Computed properties of Ag8In2Sb (C2/m)

This crystal was derived from Ag8Sn2Sb (C2/m) by replacing Sn by In.

How was it computed?
VASP relaxed the cell in r2SCAN, with PBE PAW potentials (Ag, In_d, Sb), a 450 eV cutoff, Gaussian smearing of 0.1 eV. A copy was also relaxed with PBEsol (VASP).

Computing times, on virtual CPUs of a shared AMD EPYC server
Method | k-points | One run
r2SCAN (VASP) | 6×6×7 | 4.8 min on 6 CPUs
PBEsol (VASP) | 6×6×7 | 4.4 min on 2 CPUs
One run is the wall time to compute the 11-atom cell from scratch, at fixed geometry with those k-points, plus any analysis of its bands, orbitals and charges, which differs between methods.

The cell's proportions changed by 35% as it relaxed. A machine-learned potential finds that this structure, once disturbed, distorts and gains at least 56 meV per atom. The density of states is a broadened average over interpolated bands, and can be 20% or more from the value at the Fermi level itself. The k-mesh alone can make changes of about 3% in the density of states, so its trend here is hardly resolved.

Where are the atoms?
data_Ag8In2Sb
_symmetry_space_group_name_H-M 'C2/m'
_symmetry_Int_Tables_number 12
_cell_length_a 7.785
_cell_length_b 13.593
_cell_length_c 5.108
_cell_angle_alpha 90
_cell_angle_beta 125.76
_cell_angle_gamma 90
loop_
_atom_site_label
_atom_site_fract_x
_atom_site_fract_y
_atom_site_fract_z
Ag1 0 0.2122 0
Ag2 0.424 0 0.1875
Ag3 0.2189 0.1196 0.6426
In1 0 0.3077 0.5
Sb1 0 0 0

What is known of its stability?
In r2SCAN it is unstable against its elements.

What does the calculation predict?
Formation energy (eV/atom): r2SCAN gives 0.077, PBEsol gives 0.063
Volume per atom (Å³): r2SCAN gives 19.94, PBEsol gives 19.15
Density of states within 0.4 eV of E_F (states/eV per atom): r2SCAN gives 0.27, PBEsol gives 0.27

It has no band gap in r2SCAN. The machine-learned potential MACE-MPA-0 has no result, as it relaxes the crystal to another structure.